Relaxed structures: SnSb2Te4

Sheets with different numbers of (0001) layers were taken from layered SnSb2Te4, stacked as in the bulk. Each sheet stands free in vacuum, and its atoms and in-plane lattice relaxed.

A sheet of SnSb2Te4 (R-3m), 1 layer, relaxed in r2SCAN+rVV10 (VASP):
7
Lattice="4.3201 0 0 -2.16 3.7413 0 0 0 24.0967" pbc="T T F"
Te 0 0 6.501
Sb 2.16 1.247 8.163
Te 0 2.494 10.152
Sn 0 0 12.048
Te 2.16 1.247 13.945
Sb 0 2.494 15.934
Te 0 0 17.596

A sheet of SnSb2Te4 (R-3m), 1 layer, relaxed in LDA (VASP):
7
Lattice="4.2642 0 0 -2.1321 3.6929 0 0 0 24.0967" pbc="T T F"
Te 0 0 6.567
Sb 2.132 1.231 8.224
Te 0 2.462 10.176
Sn 0 0 12.048
Te 2.132 1.231 13.921
Sb 0 2.462 15.873
Te 0 0 17.53

A sheet of SnSb2Te4 (R-3m), 1 layer, relaxed in optB88-vdW (CP2K):
7
Lattice="4.4197 0 0 -2.2098 3.8275 0 0 0 24.0967" pbc="T T F"
Te 0 0 6.374
Sb 2.21 1.276 8.064
Te 0 2.552 10.101
Sn 0 0 12.048
Te 2.21 1.276 13.995
Sb 0 2.552 16.032
Te 0 0 17.723

A sheet of SnSb2Te4 (R-3m), 2 layers, relaxed in r2SCAN+rVV10 (VASP):
14
Lattice="4.3285 0 0 -2.1643 3.7486 0 0 0 37.9053" pbc="T T F"
Te 0 0 6.375
Sb 2.164 1.25 8.03
Te 0 2.499 10.018
Sn 0 0 11.905
Te 2.164 1.25 13.802
Sb 0 2.499 15.78
Te 0 0 17.451
Te 2.164 1.25 20.454
Sb 0 2.499 22.125
Te 0 0 24.103
Sn 2.164 1.25 26.001
Te 0 2.499 27.887
Sb 0 0 29.875
Te 2.164 1.25 31.531

A sheet of SnSb2Te4 (R-3m), 2 layers, relaxed in LDA (VASP):
14
Lattice="4.2815 0 0 -2.1408 3.7079 0 0 0 37.9053" pbc="T T F"
Te 0 0 6.732
Sb 2.141 1.236 8.374
Te 0 2.472 10.324
Sn 0 0 12.176
Te 2.141 1.236 14.054
Sb 0 2.472 15.991
Te 0 0 17.678
Te 2.141 1.236 20.228
Sb 0 2.472 21.914
Te 0 0 23.851
Sn 2.141 1.236 25.729
Te 0 2.472 27.581
Sb 0 0 29.532
Te 2.141 1.236 31.174

A sheet of SnSb2Te4 (R-3m), 2 layers, relaxed in optB88-vdW (CP2K):
14
Lattice="4.438 0 0 -2.219 3.8434 0 0 0 37.9053" pbc="T T F"
Te 0 0 6.198
Sb 2.219 1.281 7.879
Te 0 2.562 9.915
Sn 0 0 11.849
Te 2.219 1.281 13.8
Sb 0 2.562 15.823
Te 0 0 17.52
Te 2.219 1.281 20.386
Sb 0 2.562 22.082
Te 0 0 24.105
Sn 2.219 1.281 26.056
Te 0 2.562 27.99
Sb 0 0 30.027
Te 2.219 1.281 31.707
